Relaxed structures: BaSn2Te3

Films of BaSn2Te3 with (010) faces were cut to different thicknesses. Each has the bulk's composition, and bare surfaces. Indices refer to the conventional cell of the ordered crystal (P-1). On the cubic axes of the simpler crystal in which Sn and Ba aren't told apart, (010) is of the type {110}. The in-plane lattice was held at the bulk's, and all atoms relaxed.

The (010) surface of BaSn2Te3 (P-1), 7.0 Å film, relaxed in PBEsol:
12
Lattice="9.1531 0.0101 0 -0.0019 6.5771 0 0 0 18.0557" pbc="T T F"
Te 6.861 3.097 6.492
Te 2.286 3.402 6.491
Sn 6.864 0.398 6.94
Sn 2.283 6.101 6.94
Ba 4.573 3.249 9.029
Ba 9.15 3.254 9.027
Te 4.572 6.538 9.025
Te 9.149 6.543 9.03
Sn 2.287 0.392 11.116
Sn 6.859 6.105 11.116
Te 2.284 3.091 11.564
Te 6.862 3.407 11.564

The (010) surface of BaSn2Te3 (P-1), 14.0 Å film, relaxed in PBEsol:
24
Lattice="9.1531 0.0101 0 -0.0019 6.5771 0 0 0 25.0353" pbc="T T F"
Te 6.853 2.173 6.296
Te 2.274 4.289 6.296
Sn 2.287 0.221 7.408
Sn 6.865 6.24 7.406
Ba 4.559 3.212 8.51
Ba 9.136 3.254 8.511
Te -0.002 6.532 9.397
Te 4.575 6.5 9.395
Te 6.854 3.179 11.341
Te 2.278 3.273 11.34
Sn 6.857 0.053 11.664
Sn 2.278 6.403 11.663
Sn 0 3.109 13.371
Sn 4.576 3.337 13.372
Te 4.577 6.467 13.695
Te 0 6.56 13.694
Te 2.279 3.239 15.641
Te 6.856 3.207 15.639
Ba 2.296 6.528 16.525
Ba 6.872 6.496 16.524
Sn 4.569 2.942 17.628
Sn 9.143 3.509 17.629
Te 0.004 0.989 18.739
Te 4.581 5.451 18.739

The (010) surface of BaSn2Te3 (P-1), 20.9 Å film, relaxed in PBEsol:
36
Lattice="9.1531 0.0101 0 -0.0019 6.5771 0 0 0 32.0149" pbc="T T F"
Te 6.862 2.457 6.34
Te 2.281 3.978 6.34
Sn 2.281 0.025 7.194
Sn 6.861 6.412 7.195
Ba 4.573 3.219 8.656
Ba 9.147 3.223 8.659
Te 4.569 6.508 9.237
Te 9.147 6.512 9.242
Te 6.857 3.248 11.448
Sn 2.285 0.098 11.462
Te 2.284 3.194 11.455
Sn 6.856 6.338 11.46
Te 4.57 6.517 13.51
Te 9.146 6.523 13.506
Sn 4.568 3.207 13.647
Sn 9.15 3.212 13.641
Te 2.28 3.141 15.998
Te 6.861 3.268 16.017
Ba 2.28 6.427 16.007
Ba 6.86 6.559 16.008
Sn 4.573 3.203 18.368
Sn 9.145 3.207 18.373
Te 4.569 6.469 18.505
Te 9.147 6.473 18.509
Sn 2.286 0.071 20.555
Te 2.284 3.161 20.566
Te 6.857 3.215 20.56
Sn 6.856 6.311 20.553
Te 4.57 6.478 22.778
Te 9.146 6.485 22.773
Ba 4.569 3.19 23.358
Ba 9.148 3.196 23.356
Sn 6.861 6.384 24.821
Sn 2.279 6.575 24.82
Te 6.86 2.431 25.674
Te 2.28 3.952 25.675
